Relaxed structures: Hf2Zr2CN3

One point defect at a time was put into Hf2Zr2CN3: C vacancy; N vacancy (next to 6 Zr); Zr vacancy. The perfect cell has 32 atoms. Its lattice was held, and the atoms relaxed.

Hf2Zr2CN3 (R-3m), relaxed in r2SCAN (VASP):
{"group": "R-3m", "cell": {"a": 3.24, "c": 31.751}, "sites": [["C", "3a", 0, 0, 0], ["Hf", "6c", 0, 0, 0.3743], ["N", "3b", 0, 0, 0.5], ["N", "6c", 0, 0, 0.2506], ["Zr", "6c", 0, 0, 0.1256]]}

Hf2Zr2CN3 (R-3m), relaxed in PBEsol (VASP):
{"group": "R-3m", "cell": {"a": 3.221, "c": 31.528}, "sites": [["C", "3a", 0, 0, 0], ["Hf", "6c", 0, 0, 0.3746], ["N", "3b", 0, 0, 0.5], ["N", "6c", 0, 0, 0.2504], ["Zr", "6c", 0, 0, 0.1255]]}

A neutral C vacancy in Hf2Zr2CN3 (R-3m), 32-atom cell, relaxed in r2SCAN (VASP):
{"group": "R-3m", "cell": {"a": 6.48, "c": 31.751}, "sites": [["C", "9e", 0, 0.5, 0], ["Hf", "6c", 0, 0, 0.3738], ["Hf", "18h", 0.0086, 0.5043, 0.3757], ["N", "3b", 0, 0, 0.5], ["N", "6c", 0, 0, 0.2515], ["N", "9d", 0, 0.5, 0.5], ["N", "18h", 0.0001, 0.5001, 0.7494], ["Zr", "6c", 0, 0, 0.1253], ["Zr", "18h", 0.0001, 0.5, 0.1247]]}

A neutral C vacancy in Hf2Zr2CN3 (R-3m), 32-atom cell, relaxed in PBEsol (VASP):
{"group": "R-3m", "cell": {"a": 6.442, "c": 31.528}, "sites": [["C", "9e", 0, 0.5, 0], ["Hf", "6c", 0, 0, 0.3741], ["Hf", "18h", 0.0087, 0.5044, 0.3759], ["N", "3b", 0, 0, 0.5], ["N", "6c", 0, 0, 0.2514], ["N", "9d", 0, 0.5, 0.5], ["N", "18h", 0.0005, 0.5003, 0.7495], ["Zr", "6c", 0, 0, 0.1252], ["Zr", "18h", 0.0001, 0.5001, 0.1247]]}

A neutral N vacancy (next to 6 Zr) in Hf2Zr2CN3 (R-3m), 32-atom cell, relaxed in r2SCAN (VASP):
{"group": "R-3m", "cell": {"a": 6.48, "c": 31.751}, "sites": [["C", "3b", 0, 0, 0.5], ["C", "9d", 0, 0.5, 0.5], ["Hf", "6c", 0, 0, 0.1254], ["Hf", "18h", 0.0009, 0.5005, 0.1254], ["N", "6c", 0, 0, 0.2493], ["N", "9e", 0, 0.5, 0], ["N", "18h", 0.0014, 0.5007, 0.2489], ["Zr", "6c", 0, 0, 0.3742], ["Zr", "18h", 0.0065, 0.5032, 0.3755]]}

A neutral N vacancy (next to 6 Zr) in Hf2Zr2CN3 (R-3m), 32-atom cell, relaxed in PBEsol (VASP):
{"group": "R-3m", "cell": {"a": 6.442, "c": 31.528}, "sites": [["C", "3b", 0, 0, 0.5], ["C", "9d", 0, 0.5, 0.5], ["Hf", "6c", 0, 0, 0.1252], ["Hf", "18h", 0.0009, 0.5004, 0.1252], ["N", "6c", 0, 0, 0.2496], ["N", "9e", 0, 0.5, 0], ["N", "18h", 0.0002, 0.5001, 0.2493], ["Zr", "6c", 0, 0, 0.3742], ["Zr", "18h", 0.008, 0.504, 0.3757]]}

A neutral Zr vacancy in Hf2Zr2CN3 (R-3m), 32-atom cell, relaxed in r2SCAN (VASP):
{"group": "R3m", "cell": {"a": 6.48, "c": 31.751}, "sites": [["C", "3a", 0, 0, 0.9995], ["C", "9b", 0.002, 0.501, 0.0001], ["Hf", "3a", 0, 0, 0.3744], ["Hf", "3a", 0, 0, 0.6266], ["Hf", "9b", 0.0001, 0.5001, 0.3742], ["Hf", "9b", 0.0053, 0.5026, 0.6238], ["N", "3a", 0, 0, 0.2501], ["N", "3a", 0, 0, 0.5006], ["N", "3a", 0, 0, 0.7501], ["N", "9b", 0.0149, 0.5074, 0.2518], ["N", "9b", 0.1683, 0.3365, 0.0832], ["N", "9b", 0.1748, 0.3496, 0.8314], ["Zr", "3a", 0, 0, 0.1231], ["Zr", "9b", 0.1675, 0.335, 0.2085], ["Zr", "9b", 0.1697, 0.3395, 0.4607]]}

A neutral Zr vacancy in Hf2Zr2CN3 (R-3m), 32-atom cell, relaxed in PBEsol (VASP):
{"group": "R3m", "cell": {"a": 6.442, "c": 31.528}, "sites": [["C", "3a", 0, 0, 0.0004], ["C", "9b", 0.1676, 0.3353, 0.3333], ["Hf", "3a", 0, 0, 0.3735], ["Hf", "3a", 0, 0, 0.6254], ["Hf", "9b", 0, 0.5, 0.6255], ["Hf", "9b", 0.1691, 0.3383, 0.7097], ["N", "3a", 0, 0, 0.2497], ["N", "3a", 0, 0, 0.4994], ["N", "3a", 0, 0, 0.75], ["N", "9b", 0.0032, 0.5016, 0.25], ["N", "9b", 0.0149, 0.5074, 0.5017], ["N", "9b", 0.1735, 0.347, 0.0819], ["Zr", "3a", 0, 0, 0.8768], ["Zr", "9b", 0.0015, 0.5008, 0.1249], ["Zr", "9b", 0.0056, 0.5028, 0.8728]]}
